Relaxed structures: PtVGeSi

Biaxial strain was applied to PtVGeSi in the (001) plane. Positive strain is tensile. Indices refer to the conventional cell of the ordered crystal (Pm). The atoms and the rest of the lattice relaxed, so that the only stress is the imposed one.

PtVGeSi (Pm), relaxed in PBEsol (GPAW):
{"group": "Pm", "cell": {"a": 5.714, "b": 3.26, "c": 6.397, "beta": 91.04}, "sites": [["Ge", "1a", 0.6846, 0, 0.9496], ["Ge", "1b", 0.813, 0.5, 0.4193], ["Pt", "1b", 0.0015, 0.5, 0.818], ["Pt", "1b", 0.487, 0.5, 0.6799], ["Si", "1a", 0.1712, 0, 0.575], ["Si", "1b", 0.3289, 0.5, 0.0521], ["V", "1a", 0.0399, 0, 0.202], ["V", "1a", 0.4739, 0, 0.3041]]}

PtVGeSi (Pm), -3% biaxial strain in the (001) plane, relaxed in PBEsol (GPAW):
{"group": "Pm", "cell": {"a": 5.542, "b": 3.163, "c": 6.598, "beta": 91.03}, "sites": [["Ge", "1a", 0.6855, 0, 0.9546], ["Ge", "1b", 0.8119, 0.5, 0.4228], ["Pt", "1b", 0.003, 0.5, 0.8137], ["Pt", "1b", 0.4907, 0.5, 0.6824], ["Si", "1a", 0.1717, 0, 0.5691], ["Si", "1b", 0.3253, 0.5, 0.051], ["V", "1a", 0.0373, 0, 0.2072], ["V", "1a", 0.4747, 0, 0.2992]]}

PtVGeSi (Pm), -1.5% biaxial strain in the (001) plane, relaxed in PBEsol (GPAW):
{"group": "Pm", "cell": {"a": 5.628, "b": 3.212, "c": 6.494, "beta": 91.05}, "sites": [["Ge", "1a", 0.6849, 0, 0.9522], ["Ge", "1b", 0.8126, 0.5, 0.4208], ["Pt", "1b", 0.0021, 0.5, 0.8161], ["Pt", "1b", 0.4887, 0.5, 0.6811], ["Si", "1a", 0.1711, 0, 0.572], ["Si", "1b", 0.3276, 0.5, 0.0514], ["V", "1a", 0.0389, 0, 0.2044], ["V", "1a", 0.4742, 0, 0.3019]]}

PtVGeSi (Pm), +1.5% biaxial strain in the (001) plane, relaxed in PBEsol (GPAW):
{"group": "Pm", "cell": {"a": 5.799, "b": 3.31, "c": 6.309, "beta": 91.0}, "sites": [["Ge", "1a", 0.6843, 0, 0.947], ["Ge", "1b", 0.8134, 0.5, 0.4179], ["Pt", "1b", 0.0012, 0.5, 0.8195], ["Pt", "1b", 0.4857, 0.5, 0.6788], ["Si", "1a", 0.1718, 0, 0.578], ["Si", "1b", 0.3295, 0.5, 0.0531], ["V", "1a", 0.0404, 0, 0.2], ["V", "1a", 0.4737, 0, 0.3058]]}

PtVGeSi (Pm), +3% biaxial strain in the (001) plane, relaxed in PBEsol (GPAW):
{"group": "Pm", "cell": {"a": 5.885, "b": 3.358, "c": 6.216, "beta": 90.9}, "sites": [["Ge", "1a", 0.6843, 0, 0.9438], ["Ge", "1b", 0.8135, 0.5, 0.4166], ["Pt", "1b", 0.001, 0.5, 0.8207], ["Pt", "1b", 0.4844, 0.5, 0.6778], ["Si", "1a", 0.1728, 0, 0.5809], ["Si", "1b", 0.3295, 0.5, 0.0547], ["V", "1a", 0.0401, 0, 0.1981], ["V", "1a", 0.4743, 0, 0.3073]]}

PtVGeSi (Pm), +3% biaxial strain in the (001) plane, other dimensions held, relaxed in PBEsol (GPAW):
{"group": "Pm", "cell": {"a": 5.885, "b": 3.358, "c": 6.397, "beta": 91.06}, "sites": [["Ge", "1a", 0.6862, 0, 0.9443], ["Ge", "1b", 0.8112, 0.5, 0.4189], ["Pt", "1b", 0.0036, 0.5, 0.8185], ["Pt", "1b", 0.4858, 0.5, 0.6795], ["Si", "1a", 0.1747, 0, 0.5803], ["Si", "1b", 0.327, 0.5, 0.0526], ["V", "1a", 0.041, 0, 0.2018], ["V", "1a", 0.4705, 0, 0.3042]]}
